Relaxed structures: YMnCrSi2

One point defect at a time was put into YMnCrSi2: Cr vacancy; Y-on-Cr antisite; C interstitial. The perfect cell has 25 atoms. Its lattice was held, and the atoms relaxed.

YMnCrSi2 (I-4m2), spin-polarized, relaxed in r2SCAN:
{"group": "I-4m2", "cell": {"a": 4.009, "c": 10.497}, "sites": [["Cr", "2c", 0, 0.5, 0.25], ["Mn", "2d", 0, 0.5, 0.75], ["Si", "4e", 0, 0, 0.3865], ["Y", "2a", 0, 0, 0]]}

YMnCrSi2 (I-4m2), spin-polarized, relaxed in r2SCAN+rVV10:
{"group": "I-4m2", "cell": {"a": 3.995, "c": 10.474}, "sites": [["Cr", "2c", 0, 0.5, 0.25], ["Mn", "2d", 0, 0.5, 0.75], ["Si", "4e", 0, 0, 0.3865], ["Y", "2a", 0, 0, 0]]}

A neutral Cr vacancy in YMnCrSi2 (I-4m2), 25-atom cell, spin-polarized, relaxed in r2SCAN:
{"group": "I-4", "cell": {"a": 8.965, "c": 10.497}, "sites": [["Cr", "8g", 0.1029, 0.7986, 0.7505], ["Mn", "2d", 0, 0.5, 0.75], ["Mn", "8g", 0.1027, 0.8051, 0.2499], ["Si", "4e", 0, 0, 0.3868], ["Si", "8g", 0.0958, 0.3077, 0.1199], ["Si", "8g", 0.0981, 0.301, 0.891], ["Y", "2a", 0, 0, 0], ["Y", "8g", 0.1006, 0.2998, 0.4973]]}

A neutral Cr vacancy in YMnCrSi2 (I-4m2), 25-atom cell, spin-polarized, relaxed in PBEsol:
{"group": "I-4", "cell": {"a": 8.648, "c": 10.362}, "sites": [["Cr", "8g", 0.0987, 0.7955, 0.7499], ["Mn", "2d", 0, 0.5, 0.75], ["Mn", "8g", 0.1086, 0.814, 0.2479], ["Si", "4e", 0, 0, 0.3841], ["Si", "8g", 0.0936, 0.311, 0.1335], ["Si", "8g", 0.0964, 0.3059, 0.8922], ["Y", "2a", 0, 0, 0], ["Y", "8g", 0.1019, 0.2985, 0.4944]]}

A neutral Y-on-Cr antisite in YMnCrSi2 (I-4m2), 25-atom cell, spin-polarized, relaxed in r2SCAN:
{"group": "I-4", "cell": {"a": 8.965, "c": 10.497}, "sites": [["Cr", "8g", 0.1058, 0.8041, 0.7488], ["Mn", "2d", 0, 0.5, 0.75], ["Mn", "8g", 0.1, 0.8056, 0.2536], ["Si", "4e", 0, 0, 0.3881], ["Si", "8g", 0.0989, 0.2972, 0.8796], ["Si", "8g", 0.1054, 0.2861, 0.1015], ["Y", "2a", 0, 0, 0], ["Y", "2c", 0, 0.5, 0.25], ["Y", "8g", 0.0967, 0.2985, 0.506]]}

A neutral Y-on-Cr antisite in YMnCrSi2 (I-4m2), 25-atom cell, spin-polarized, relaxed in PBEsol:
{"group": "I-4", "cell": {"a": 8.648, "c": 10.362}, "sites": [["Cr", "8g", 0.1034, 0.8056, 0.7477], ["Mn", "2d", 0, 0.5, 0.75], ["Mn", "8g", 0.0987, 0.8069, 0.2539], ["Si", "4e", 0, 0, 0.3867], ["Si", "8g", 0.1007, 0.296, 0.8767], ["Si", "8g", 0.1077, 0.2841, 0.1044], ["Y", "2a", 0, 0, 0], ["Y", "2c", 0, 0.5, 0.25], ["Y", "8g", 0.0962, 0.3005, 0.5056]]}

A neutral C interstitial in YMnCrSi2 (I-4m2), 25-atom cell, spin-polarized, relaxed in r2SCAN:
26
Lattice="-2.0047 6.014 5.2487 -6.014 -2.0047 -5.2487 2.0047 -6.014 5.2487" pbc="T T T"
Cr -4.006 -1.841 -2.595
Mn -6.027 0.081 -2.627
Si -6.015 -1.959 -1.21
Y -4.032 -7.946 -0.007
Y -4.009 -3.92 -0.023
Y -4.009 0.077 0.065
Si -2.005 -5.937 1.054
Si -2.006 -2 1.212
Si -6.029 -1.929 1.182
Si -1.99 2.083 1.182
Si -6.012 2.155 1.212
Mn -4.016 -1.958 2.605
Mn 0 -1.928 2.606
Cr -6.037 0.093 2.601
Cr -1.982 0.061 2.601
Mn -4.002 2.112 2.605
Cr -2.008 -4.019 2.654
C -2.005 -5.937 2.933
Si -4.009 0.077 3.948
Si 0.001 -3.901 4.039
Si -4.024 -3.907 4.064
Si -3.995 4.061 4.064
Y -2.005 -1.939 5.226
Y -1.982 2.086 5.242
Cr 0 -1.928 7.857
Mn -1.992 0.073 7.87

A neutral C interstitial in YMnCrSi2 (I-4m2), 25-atom cell, spin-polarized, relaxed in PBEsol:
26
Lattice="-1.9337 5.8011 5.181 -5.8011 -1.9337 -5.181 1.9337 -5.8011 5.181" pbc="T T T"
Cr -3.867 -1.801 -2.579
Mn -5.791 0.072 -2.569
Si -5.792 -1.893 -1.211
Y -3.889 -7.663 -0.014
Y -3.866 -3.781 -0.01
Y -3.867 0.074 0.096
Si -1.934 -5.727 1.032
Si -5.823 -1.859 1.219
Si -1.931 -1.915 1.215
Si -1.912 2.007 1.219
Si -5.804 2.064 1.215
Cr -1.934 -3.851 2.602
Mn -3.876 -1.884 2.563
Mn 0 -1.859 2.572
Cr -1.882 0.047 2.566
Cr -5.852 0.102 2.566
Mn -3.858 2.033 2.563
C -1.934 -5.727 2.909
Si -3.867 0.074 3.841
Si -3.876 -3.764 3.963
Si -0.009 -3.759 3.97
Si -3.858 3.913 3.963
Y -1.935 -1.871 5.171
Y -1.912 2.011 5.167
Cr 0 -1.859 7.762
Mn -1.944 0.076 7.793

A neutral C interstitial in YMnCrSi2 (I-4m2), 25-atom cell, spin-polarized, relaxed in r2SCAN+rVV10:
26
Lattice="-1.9976 5.9928 5.237 -5.9928 -1.9976 -5.237 1.9976 -5.9928 5.237" pbc="T T T"
Cr -3.992 -1.835 -2.589
Mn -6.008 0.081 -2.624
Si -5.988 -1.951 -1.209
Y -4.018 -7.918 -0.006
Y -3.995 -3.908 -0.022
Y -3.995 0.077 0.069
Si -1.998 -5.916 1.052
Si -2 -1.998 1.21
Si -6.006 -1.921 1.178
Si -1.984 2.075 1.178
Si -5.991 2.151 1.21
Cr -2.001 -4.005 2.648
Mn -4.002 -1.952 2.6
Mn 0 -1.921 2.599
Cr -6.017 0.094 2.595
Cr -1.973 0.06 2.595
Mn -3.988 2.106 2.6
C -1.998 -5.916 2.929
Si -3.995 0.077 3.939
Si -0.005 -3.888 4.028
Si -4.005 -3.894 4.054
Si -3.986 4.048 4.054
Y -1.998 -1.931 5.215
Y -1.975 2.079 5.231
Cr 0 -1.921 7.84
Mn -1.982 0.073 7.85
